Computed properties of BiSbO4 (P1)

This crystal was modelled from BiO2 (C2/c) by replacing 50% of the Bi by Sb in an ordered pattern.

r2SCAN: meta-GGA DFT, gave the structure
HSE06: hybrid DFT, at the r2SCAN geometry
PBEsol: plane-wave DFT, relaxed for itself

Computing times, on virtual CPUs of a shared AMD EPYC server
Method | k-points | One run
r2SCAN | 6×6×5 | 2.9 min on 1 CPU
PBEsol | 6×6×5 | 1.8 min on 1 CPU
r2SCAN+D3(BJ)-ATM | 6×6×5 | 90 s on 1 CPU
HSE06 | 3×3×3 | 69 s on 1 CPU
DD-r2SCANH | 3×3×3 | 1.8 min on 1 CPU
One run is the wall time to compute the 12-atom cell from scratch, at fixed geometry with those k-points, plus any analysis of its bands, orbitals and charges, which differs between methods. One run of DD-r2SCANH leaves out the run for its permittivity.

Spin-orbit coupling is left out of the properties listed below, though the crystal holds Bi and Sb.

The crystal is triclinic (P1). Its primitive cell in POSCAR format:
BiSbO4
1.0
6.1666 -2.571 0.112
6.109 2.4359 0.1234
-1.5906 0.0306 5.2707
O Sb Bi
8 2 2
Direct
0.0241 0.1745 0.473
0.9796 0.8228 0.5191
0.8144 0.01 0.0425
0.1856 0.9877 0.9658
0.7635 0.6061 0.1669
0.256 0.3786 0.8241
0.3645 0.2566 0.3455
0.6538 0.7217 0.6647
0.0029 0.4994 0.4979
0.1974 0.7995 0.2511
0.4992 0.9985 0.002
0.759 0.2446 0.7475

At 0 K, r2SCAN finds no imaginary vibration at the zone centre. Its r2SCAN energy of mixing from BiO2 and SbO2 in the C2/c structure is −3 meV/atom.

Property | r2SCAN | HSE06 | PBEsol
Band gap (eV) | 1.71 | 2.41 | 1.28
Formation energy (eV/atom) | −1.301 | n/a | −1.239
Volume per atom (Å³) | 13.57 | n/a | 13.45
Mean static permittivity | 23.1 | n/a | 26.0

In r2SCAN the gap is indirect; the valence edge is mainly O p; the conduction edge is mainly O p and Bi s. The machine-learned potential MACE-MPA-0 has no result, as it relaxes the crystal to another structure.

The measured static permittivity is 19.3 (Zhou et al., 2008; on samples of about this composition whose sites are disordered), while r2SCAN gives 23.1.